Relaxed structures: Li2PtGa

In Li2PtGa, every Ga atom was replaced by In or Sb. Each began in the structure of Li2PtGa, and the atoms and the lattice relaxed within its symmetry.

Li2PtGa (F-43m), relaxed in PBEsol (VASP):
{"group": "F-43m", "cell": {"a": 5.985}, "sites": [["Ga", "4c", 0.25, 0.25, 0.25], ["Li", "4b", 0, 0, 0.5], ["Li", "4d", 0.25, 0.25, 0.75], ["Pt", "4a", 0, 0, 0]]}

Li2PtIn (F-43m), relaxed in PBEsol (VASP):
{"group": "F-43m", "cell": {"a": 6.29}, "sites": [["In", "4c", 0.25, 0.25, 0.25], ["Li", "4b", 0, 0, 0.5], ["Li", "4d", 0.25, 0.25, 0.75], ["Pt", "4a", 0, 0, 0]]}

Li2PtIn (F-43m), relaxed in LDA (Quantum ESPRESSO):
{"group": "F-43m", "cell": {"a": 6.208}, "sites": [["In", "4c", 0.25, 0.25, 0.25], ["Li", "4b", 0, 0, 0.5], ["Li", "4d", 0.25, 0.25, 0.75], ["Pt", "4a", 0, 0, 0]]}

Li2PtSb (F-43m), relaxed in LDA (Quantum ESPRESSO):
{"group": "F-43m", "cell": {"a": 6.215}, "sites": [["Li", "4b", 0, 0, 0.5], ["Li", "4d", 0.25, 0.25, 0.75], ["Pt", "4a", 0, 0, 0], ["Sb", "4c", 0.25, 0.25, 0.25]]}

Li2PtSb (F-43m), relaxed in PBE (CP2K):
{"group": "F-43m", "cell": {"a": 6.39}, "sites": [["Li", "4b", 0, 0, 0.5], ["Li", "4d", 0.25, 0.25, 0.75], ["Pt", "4a", 0, 0, 0], ["Sb", "4c", 0.25, 0.25, 0.25]]}

Li2PtSb (F-43m), held on the lattice of Li2PtGa, relaxed in PBEsol (VASP):
{"group": "F-43m", "cell": {"a": 5.985}, "sites": [["Li", "4b", 0, 0, 0.5], ["Li", "4d", 0.25, 0.25, 0.75], ["Pt", "4a", 0, 0, 0], ["Sb", "4c", 0.25, 0.25, 0.25]]}

Li2PtSb (F-43m), held on the lattice of Li2PtGa, relaxed in LDA (Quantum ESPRESSO):
{"group": "F-43m", "cell": {"a": 5.907}, "sites": [["Li", "4b", 0, 0, 0.5], ["Li", "4d", 0.25, 0.25, 0.75], ["Pt", "4a", 0, 0, 0], ["Sb", "4c", 0.25, 0.25, 0.25]]}

Li2PtSb (F-43m), held on the lattice of Li2PtGa, relaxed in r2SCAN (GPAW):
{"group": "F-43m", "cell": {"a": 6.028}, "sites": [["Li", "4b", 0, 0, 0.5], ["Li", "4d", 0.25, 0.25, 0.75], ["Pt", "4a", 0, 0, 0], ["Sb", "4c", 0.25, 0.25, 0.25]]}

Li2PtSb (F-43m), held on the lattice of Li2PtGa, relaxed in PBE (CP2K):
{"group": "F-43m", "cell": {"a": 6.073}, "sites": [["Li", "4b", 0, 0, 0.5], ["Li", "4d", 0.25, 0.25, 0.75], ["Pt", "4a", 0, 0, 0], ["Sb", "4c", 0.25, 0.25, 0.25]]}
